Orthorhombic PrInSe2 from first principles

PrInSe2 was built from LaGaSe2 (Pm) by replacing La by Pr, then replacing Ga by In.

How was it computed?
PBEsol: plane-wave DFT (VASP), gave the structure
PET-OMat-S: machine-learned potential, relaxed for itself
r2SCAN: meta-GGA DFT (VASP), relaxed for itself

Computing times, on virtual CPUs of a shared AMD EPYC server
Method | k-points | One run
PBEsol (VASP) | 11×10×8 | 2.7 min on 12 CPUs
r2SCAN (VASP) | 11×10×8 | 5.4 min on 16 CPUs
HSE12s (VASP) | 6×6×4 | 31 min on 16 CPUs
HSE06 (VASP) | 6×6×4 | 26 min on 16 CPUs
PET-OMat-S | n/a | under 1 s on 1 CPU
One run is the wall time to compute the 4-atom cell from scratch, at fixed geometry with those k-points, plus any analysis of its bands, orbitals and charges, which differs between methods.

PBEsol: Without U the 4f levels lie too near the Fermi level. r2SCAN: Without U the 4f levels lie too near the Fermi level. The density of states is a broadened average over interpolated bands, and can be 20% or more from the value at the Fermi level itself. Bulk PrInSe2 was computed with parallel spins. At its relaxed geometry under PBEsol, one antiparallel start ends about 70 meV per magnetic atom higher, and no other order was tried.

Where are the atoms?
The crystal is orthorhombic (Amm2). Its primitive cell in fractional coordinates:
a, b, c = 4.028, 4.37, 5.918 Å; α, β, γ = 90°, 109.9°, 90°
In 0.2347 0.5 0.4129
Se 0.7358 0 0.415
Se 0.472 0.5 0.8874
Pr 0.0223 0 0.9881

What does the calculation predict?
Property | PBEsol | PET-OMat-S | r2SCAN
Formation energy (eV/atom) | −1.286 | −1.282 | −1.619
Spin moment per atom (μB) | 0.52 | n/a | 0.55
Volume per atom (Å³) | 24.49 | 26.38 | 26.06
Bulk modulus (GPa) | n/a | 55 | n/a
Density of states at E_F (states/eV per atom) | 1.96 | n/a | 0.78

It has no band gap in PBEsol, and the states at the Fermi level are mainly Pr f. PBEsol+U in our DFT code has no result, as it didn't converge within the allowed steps. r2SCAN in our DFT code has no result, as it didn't converge within the allowed steps.

What is known of its stability?
At 0 K, PET-OMat-S finds no imaginary vibration in a supercell of 32 atoms.